Trigonal Co3Ag3Cu3In2Pd from first principles

This crystal was derived from CoAgCuIn (P3m1; itself made from NiIn by substitution) by replacing 33.3% of the In by Pd in an ordered pattern.

PBEsol: plane-wave DFT (VASP), gave the structure
MACE-MPA-0: machine-learned potential, relaxed for itself
MS2: meta-GGA DFT (VASP), at the PBEsol geometry

Computing times, on virtual CPUs of a shared server
Method | k-points | One run
PBEsol (VASP) | 7×7×4 | 2.3 min on 12 CPUs
MS2 (VASP) | 7×7×4 | 11 min on 12 CPUs
MACE-MPA-0 | n/a | under 1 s on 1 CPU
One run is the wall time to compute the 12-atom cell from scratch, at fixed geometry with those k-points, plus any analysis of its bands, orbitals and charges, which differs between methods.

The density of states is a broadened average over interpolated bands, and can be 20% or more from the value at the Fermi level itself. Bulk Co3Ag3Cu3In2Pd was computed with parallel spins. At its relaxed geometry under PBEsol, one antiparallel start ends about 165 meV per magnetic atom higher, and no other order was tried.

The crystal is trigonal (P3m1). Its primitive cell in extended XYZ format, in Å:
12
Lattice="4.8673 0 0 -2.4337 4.2152 0 0 0 9.2108" pbc="T T T"
Co 3.646 2.105 4.546
Co 1.221 2.105 4.546
Co 2.434 0.005 4.546
Cu 3.642 2.103 0.088
Cu 1.225 2.103 0.088
Cu 2.434 0.009 0.088
Ag 0 0 8.238
Ag 0 2.81 6.928
Ag 0 0 5.433
Pd 2.434 1.405 2.348
In 0 2.81 2.324
In 2.434 1.405 6.88

Property | PBEsol | MACE-MPA-0 | MS2
Formation energy (eV/atom) | 0.190 | 0.177 | n/a
Spin moment per atom (μB) | 0.38 | n/a | 0.43
Volume per atom (Å³) | 15.75 | 16.71 | n/a
Bulk modulus (GPa) | n/a | 92 | n/a
Density of states within 0.4 eV of E_F (states/eV per atom) | 0.68 | n/a | 0.46

It has no band gap in PBEsol, and the states at the Fermi level are mainly Co d.

At 0 K, MACE-MPA-0 finds no imaginary vibration in a supercell of 48 atoms. In PBEsol it is unstable against its elements.